Computed properties of WMn2Ge (P4/mmm)

WMn2Ge was modelled from WMn2Ga (P4/mmm) by replacing Ga by In, then replacing In by Ge.

How was it computed?
PBEsol: plane-wave DFT (VASP), gave the structure
MACE-MPA-0: machine-learned potential, relaxed for itself
rSCAN: meta-GGA DFT (VASP), relaxed for itself
LDA: plane-wave DFT (GPAW), relaxed for itself

Computing times, on virtual CPUs of a shared Intel Xeon server
Method | k-points | One run
PBEsol (VASP) | 13×13×6 | not given
LDA (GPAW) | 13×13×6 | 75 s on 2 CPUs
rSCAN (VASP) | 13×13×6 | not given
RPA@PBEsol (VASP) | n/a | not given
MACE-MPA-0 | n/a | under 1 s on 1 CPU
PBEsol+DMFT (w2dynamics) | 20×20×10 | not given
One run is the wall time to compute the 4-atom cell from scratch, at fixed geometry with those k-points, plus any analysis of its bands, orbitals and charges, which differs between methods. The RPA's time for a cell covers about twenty starts of its program, on the primitive cell and several k-meshes, which count as one run. DMFT's k-points and times are for primitive cells, which can have fewer atoms, and one run covers its bands and all the iterations of its loop.

The properties listed below are for a state with no moment on Mn. The formation energy's elemental references include antiferromagnetic fcc Mn. The Fermi velocity is from interpolated bands, which at times puts it 10 to 20% too low. The density of states is a broadened average over interpolated bands, and can be 20% or more from the value at the Fermi level itself.

Where are the atoms?
The crystal is tetragonal (P4/mmm). Its primitive cell in fractional coordinates:
a, b, c = 2.964, 2.964, 5.652 Å; α, β, γ = 90°, 90°, 90°
Mn 0 0 0.2556
Mn 0 0 0.7444
Ge 0.5 0.5 0.5
W 0.5 0.5 0

What is known of its stability?
At 0 K, PBEsol finds no imaginary vibration at the zone centre. The RPA's numerical error is about 5 meV per atom in a crystal with a clear gap and 15 in one without (40 in a magnetic metal), or at times three times that, so it doesn't resolve smaller differences. Its formation energies count from magnetic elements whose own energies can be 0.1 to 0.2 eV per atom off. In RPA@PBEsol (VASP), at the PBEsol geometry and so with some strain energy, this crystal's formation energy from the elements is −0.020 eV/atom.

What does the calculation predict?
Property | PBEsol | MACE-MPA-0 | rSCAN | LDA
Formation energy (eV/atom) | −0.095 | −0.042 | 0.151 | −0.081
Volume per atom (Å³) | 12.42 | 12.72 | 12.47 | 12.14
Bulk modulus (GPa) | 269 | 152 | 270 | 285
Density of states at E_F (states/eV per atom) | 0.45 | n/a | 0.31 | 0.45
Shear modulus (GPa) | 106 | 70 | 108 | 108
Debye temperature from elasticity (K) | 425 | 344 | 427 | 427
Highest phonon at Γ (cm⁻¹) | 315 | 218 | 334 | 318
Mean Fermi velocity (10⁵ m/s) | 3.4 | n/a | 4.2 | 3.5

It has no band gap in PBEsol, and the states at the Fermi level are mainly Mn d and W d. Dynamical mean-field theory (PBEsol+DMFT in w2dynamics; U = 6 eV and J = 0.76 eV on Mn d) describes the paramagnet at 600 K. Such results depend on U and J. The paramagnet is a Fermi liquid. It has a mass enhancement of 1.3 and no large unscreened d moment.